Relaxed structures: Sc4COCl4

One point defect at a time was put into a sheet of Sc4COCl4: Sc vacancy (next to 1 C, 3 Cl and 2 O); Cl vacancy (site 1 of 2); C-on-Cl antisite (site 1 of 2). The perfect cell has 20 atoms. Its lattice was held, and the atoms relaxed.

A sheet of Sc4COCl4, relaxed in PBEsol (VASP):
20
Lattice="3.3548 5.8146 0 -6.7096 0 0 0 0 18.7641" pbc="T T F"
Cl -5.032 0.945 6.526
Cl -1.677 0.945 6.526
Cl -3.355 3.904 6.518
Cl 0 3.904 6.518
Sc -3.355 1.979 8.163
Sc 0 1.979 8.163
Sc -1.677 4.804 8.192
Sc 1.677 4.804 8.192
C -5.032 2.904 9.382
C -1.677 2.904 9.382
O -3.355 5.812 9.382
O 0 5.812 9.382
Sc -5.032 1.005 10.572
Sc -1.677 1.005 10.572
Sc -3.355 3.83 10.601
Sc 0 3.83 10.601
Cl -3.355 1.905 12.246
Cl 0 1.905 12.246
Cl -1.677 4.864 12.239
Cl 1.677 4.864 12.239

A neutral Sc vacancy (next to 1 C, 3 Cl and 2 O) in a sheet of Sc4COCl4, 20-atom cell, relaxed in PBEsol (VASP):
19
Lattice="3.3548 5.8146 0 -6.7096 0 0 0 0 18.7641" pbc="T T F"
Cl -1.677 1.004 6.525
Cl -5.032 0.927 6.605
Cl -3.28 3.896 6.564
Cl -0.075 3.896 6.564
Sc 1.677 4.799 8.133
Sc -3.386 1.958 8.234
Sc 0.032 1.958 8.234
Sc -1.677 4.874 8.365
O 0.16 5.763 9.232
O 3.195 5.763 9.232
C 1.677 3.012 9.278
C -1.677 2.88 9.428
Sc -1.677 0.986 10.648
Sc -3.387 3.765 10.69
Sc 0.033 3.765 10.69
Cl -1.677 5.024 11.924
Cl -3.336 1.892 12.219
Cl -0.019 1.892 12.219
Cl 1.677 4.833 12.278

A neutral Cl vacancy (site 1 of 2) in a sheet of Sc4COCl4, 20-atom cell, relaxed in PBEsol (VASP):
19
Lattice="3.3548 5.8146 0 -6.7096 0 0 0 0 18.7641" pbc="T T F"
Cl -5.043 0.948 6.536
Cl -1.667 0.948 6.536
Cl -3.355 3.9 6.496
Cl 0 3.884 6.527
Sc -3.355 1.997 8.151
Sc 0 1.973 8.207
Sc -1.689 4.791 8.179
Sc 1.689 4.791 8.179
C -5.017 2.914 9.395
C -1.693 2.914 9.395
O -3.355 5.782 9.372
O 0 5.803 9.389
Sc -4.996 0.979 10.534
Sc -1.713 0.979 10.534
Sc -3.355 3.827 10.579
Sc 0 3.875 10.579
Cl -3.355 1.907 12.261
Cl -1.686 4.892 12.261
Cl 1.686 4.892 12.261

A neutral C-on-Cl antisite (site 1 of 2) in a sheet of Sc4COCl4, 20-atom cell, relaxed in PBEsol (VASP):
20
Lattice="3.3548 5.8146 0 -6.7096 0 0 0 0 18.7641" pbc="T T F"
Cl -3.355 3.89 6.521
Cl -5.061 0.949 6.574
Cl -1.649 0.949 6.574
Cl 0 3.858 6.553
Sc -3.355 1.958 8.2
Sc -1.662 4.78 8.21
Sc 1.662 4.78 8.21
Sc 0 1.963 8.287
O -3.355 5.709 9.328
O 0 5.795 9.255
C -4.961 2.954 9.354
C -1.749 2.954 9.354
Sc -3.355 3.85 10.629
Sc -5.094 1.044 10.739
Sc -1.615 1.044 10.739
Sc 0 3.793 10.737
C 0 1.928 11.471
Cl -3.355 1.949 12.318
Cl -1.689 4.876 12.296
Cl 1.689 4.876 12.296
